Relaxed structures: PdCu6

One point defect at a time was put into PdCu6: Pd-on-Cu antisite (site 3 of 3); Pd vacancy. The perfect cell has 28 atoms. Its lattice was held, and the atoms relaxed.

PdCu6 (R-3m), relaxed in r2SCAN+rVV10:
{"group": "R-3m", "cell": {"a": 4.059, "c": 17.484}, "sites": [["Cu", "6c", 0, 0, 0.145], ["Cu", "6c", 0, 0, 0.2818], ["Cu", "6c", 0, 0, 0.4285], ["Pd", "3a", 0, 0, 0]]}

A neutral Pd-on-Cu antisite (site 3 of 3) in PdCu6 (R-3m), 28-atom cell, relaxed in r2SCAN (doubtful: the result may have an error that comes from the set-up or the analysis):
{"group": "R3m", "cell": {"a": 8.155, "c": 17.56}, "sites": [["Cu", "3a", 0, 0, 0.1401], ["Cu", "3a", 0, 0, 0.2766], ["Cu", "3a", 0, 0, 0.4207], ["Cu", "3a", 0, 0, 0.7165], ["Cu", "3a", 0, 0, 0.8524], ["Cu", "9b", 0.0042, 0.5021, 0.7193], ["Cu", "9b", 0.0045, 0.5022, 0.43], ["Cu", "9b", 0.0045, 0.5023, 0.5728], ["Cu", "9b", 0.0047, 0.5024, 0.1466], ["Cu", "9b", 0.0124, 0.5062, 0.8555], ["Cu", "9b", 0.1675, 0.335, 0.618], ["Pd", "3a", 0, 0, 0.5669], ["Pd", "3a", 0, 0, 0.9975], ["Pd", "9b", 0.0047, 0.5023, 0.001]]}

A neutral Pd-on-Cu antisite (site 3 of 3) in PdCu6 (R-3m), 28-atom cell, relaxed in PBEsol (doubtful: the result may have an error that comes from the set-up or the analysis):
{"group": "R3m", "cell": {"a": 8.12, "c": 17.478}, "sites": [["Cu", "3a", 0, 0, 0.2159], ["Cu", "3a", 0, 0, 0.352], ["Cu", "3a", 0, 0, 0.6395], ["Cu", "3a", 0, 0, 0.7762], ["Cu", "3a", 0, 0, 0.9202], ["Cu", "9b", 0.0046, 0.5023, 0.2193], ["Cu", "9b", 0.005, 0.5025, 0.0732], ["Cu", "9b", 0.0051, 0.5025, 0.9299], ["Cu", "9b", 0.0057, 0.5028, 0.6467], ["Cu", "9b", 0.0128, 0.5064, 0.3557], ["Cu", "9b", 0.1672, 0.3345, 0.1182], ["Pd", "3a", 0, 0, 0.0668], ["Pd", "3a", 0, 0, 0.4971], ["Pd", "9b", 0.0049, 0.5024, 0.501]]}

A neutral Pd-on-Cu antisite (site 3 of 3) in PdCu6 (R-3m), 28-atom cell, relaxed in r2SCAN+rVV10 (doubtful: the result may have an error that comes from the set-up or the analysis):
{"group": "R3m", "cell": {"a": 8.118, "c": 17.484}, "sites": [["Cu", "3a", 0, 0, 0.1405], ["Cu", "3a", 0, 0, 0.277], ["Cu", "3a", 0, 0, 0.421], ["Cu", "3a", 0, 0, 0.7169], ["Cu", "3a", 0, 0, 0.8527], ["Cu", "9b", 0.0037, 0.5019, 0.7191], ["Cu", "9b", 0.0041, 0.502, 0.4298], ["Cu", "9b", 0.0041, 0.5021, 0.5727], ["Cu", "9b", 0.0044, 0.5022, 0.1465], ["Cu", "9b", 0.012, 0.506, 0.8553], ["Cu", "9b", 0.1678, 0.3355, 0.6179], ["Pd", "3a", 0, 0, 0.5672], ["Pd", "3a", 0, 0, 0.9979], ["Pd", "9b", 0.0042, 0.5021, 0.0009]]}

A neutral Pd vacancy in PdCu6 (R-3m), 28-atom cell, relaxed in r2SCAN:
{"group": "R-3m", "cell": {"a": 8.155, "c": 17.56}, "sites": [["Cu", "6c", 0, 0, 0.1341], ["Cu", "6c", 0, 0, 0.2775], ["Cu", "6c", 0, 0, 0.4259], ["Cu", "18h", 0.0013, 0.5006, 0.8516], ["Cu", "18h", 0.005, 0.5025, 0.4304], ["Cu", "18h", 0.0264, 0.5132, 0.7116], ["Pd", "9e", 0, 0.5, 0]]}

A neutral Pd vacancy in PdCu6 (R-3m), 28-atom cell, relaxed in PBEsol:
{"group": "R-3m", "cell": {"a": 8.12, "c": 17.478}, "sites": [["Cu", "6c", 0, 0, 0.1336], ["Cu", "6c", 0, 0, 0.2775], ["Cu", "6c", 0, 0, 0.4253], ["Cu", "18h", 0.0012, 0.5006, 0.8517], ["Cu", "18h", 0.0055, 0.5027, 0.4304], ["Cu", "18h", 0.0269, 0.5134, 0.7115], ["Pd", "9e", 0, 0.5, 0]]}

A neutral Pd vacancy in PdCu6 (R-3m), 28-atom cell, relaxed in r2SCAN+rVV10:
{"group": "R-3m", "cell": {"a": 8.118, "c": 17.484}, "sites": [["Cu", "6c", 0, 0, 0.1339], ["Cu", "6c", 0, 0, 0.2774], ["Cu", "6c", 0, 0, 0.4257], ["Cu", "18h", 0.0011, 0.5005, 0.8516], ["Cu", "18h", 0.0052, 0.5026, 0.4305], ["Cu", "18h", 0.027, 0.5135, 0.7115], ["Pd", "9e", 0, 0.5, 0]]}
